Magnetic moments of Gd2CoC4 (Ibam)

The starting structure is that of Y2FeC4 (Ibam), with Y replaced by Gd, and Fe replaced by Co.

Method
VASP relaxed the atoms and the lattice in PBE+U, with PBE PAW potentials (C, Co, Gd), a 520 eV cutoff, Gaussian smearing of 0.1 eV, U = 6 eV on Gd f and 6×6×6 k-points along the computed cell's own vectors. The spins are collinear and spin–orbit coupling is left out, so no moment has an orbital part. An atom's moment is the part within a sphere round it, so the atoms' moments needn't add up to the cell's. In a test, a search of spin orders like the one below ended with antiparallel spins for three in four known antiferromagnets, and with parallel ones for seven in eight ferromagnets.

Computing times, on virtual CPUs of a shared Intel Xeon server
Method | k-points | Work | Runs | Total CPU time
PBE+U (VASP) | 6×6×6 | 1 cell of 14 atoms, relaxed | 7 | 27 h
A total includes any relaxation, mostly from another method's geometry, and further runs for band edges, spin states, other properties or references, whose cells and meshes can differ.

The PBE+U formation energy is against the pure elements, each relaxed by the same method, and has no fitted corrections. In a test on known compounds, such values lay typically 0.05 eV per atom from measured enthalpies, and over 0.18 in one case of ten. It doesn't show whether the crystal is stable against other compounds.

Structure
The crystal is orthorhombic, Ibam (No. 72), with a = 7.478 Å, b = 9.856 Å, c = 5.117 Å. These and the sites are of the conventional cell, and the computed one has 14 atoms.

Element | Site | Position | Spin moment in PBE+U (μB)
C | 8j | 0.1631, 0.3744, 0 | −0.04
C | 8j | 0.3334, 0.4220, 0 | 0.00
Co | 4a | 0, 0, 1/4 | 0.40
Gd | 8j | 0.3385, 0.1449, 0 | 6.88

Results
Net spin moment of the 14-atom cell: PBE+U gives 29.22 μB
Formation energy: PBE+U gives −0.215 eV/atom
Volume: PBE+U gives 13.47 Å³ per atom

In PBE+U the state given has parallel spins, and no gap or one of under 0.1 eV. Its spins started with sizes of 2.5 μB on Co and 7 μB on Gd. The crystal was first relaxed from a start with the spin of Gd opposed to those of the 3d metals, and two other patterns of signs were then tried at that geometry. The first state is the one given. The nearest other had antiparallel spins that cancel, and lay 7 meV per atom of Co or Gd above it. So small a difference leaves the true order open. The relaxation kept the symmetry of the atoms and their starting spins. Any distortions of under 0.02 Å were then averaged out.